MgGeZn3O5 (Imm2)

This crystal was modelled from MgCdZn3O5 (Imm2; itself made from ZnO by substitution) by replacing Cd by Ge.

How was it computed?
Structure relaxed by r2SCAN in our DFT code. Relaxed separately: the hybrid HSE06 (our DFT code), PBEsol (VASP) and the machine-learned potential SevenNet-l3i5.

Computing times, on virtual CPUs of a shared Intel Xeon server
Method | k-points | One run
r2SCAN (our DFT code) | 9×9×9 | 2 min on 2 CPUs
PBEsol (VASP) | 9×9×9 | not given
HSE06 (our DFT code) | 9×9×9 | 2.3 min on 12 CPUs
HISS (our DFT code) | 9×9×9 | 2.1 min on 12 CPUs
SevenNet-l3i5 | n/a | under 1 s on 1 CPU
One run is the wall time to compute the 10-atom cell from scratch, at fixed geometry with those k-points, plus any analysis of its bands, orbitals and charges, which differs between methods.

A machine-learned potential finds that this structure, once disturbed, distorts and gains at least 63 meV per atom. The density of states is a broadened average over interpolated bands, and can be 20% or more from the value at the Fermi level itself.

Where are the atoms?
data_MgGeZn3O5
_symmetry_space_group_name_H-M 'Imm2'
_symmetry_Int_Tables_number 44
_cell_length_a 3.273
_cell_length_b 3.282
_cell_length_c 23.502
_cell_angle_alpha 90
_cell_angle_beta 90
_cell_angle_gamma 90
loop_
_atom_site_label
_atom_site_fract_x
_atom_site_fract_y
_atom_site_fract_z
O1 0 0.5 0.4555
O2 0.5 0 0.3617
O3 0 0.5 0.2382
O4 0.5 0 0.1442
O5 0 0.5 0.0501
Mg1 0 0 0.4092
Zn1 0 0 0.0031
Zn2 0 0 0.1913
Zn3 0 0 0.5973
Ge1 0 0 0.7994

What does the calculation predict?
Property | r2SCAN | HSE06 | PBEsol | SevenNet-l3i5
Band gap (eV) | 0.26 | 0.80 | 0.00 | n/a
Formation energy (eV/atom) | −1.607 | −1.501 | −1.537 | −1.496
Volume per atom (Å³) | 12.62 | 12.72 | 12.63 | 13.28
Density of states at E_F (states/eV per atom) | n/a | n/a | 0.07 | n/a

The hybrid HISS in our DFT code disagrees on the band gap, giving 1.40 eV.

What is known of its stability?
At 0 K, SevenNet-l3i5 finds it unstable, with imaginary vibration at the zone centre (down to 163i cm⁻¹).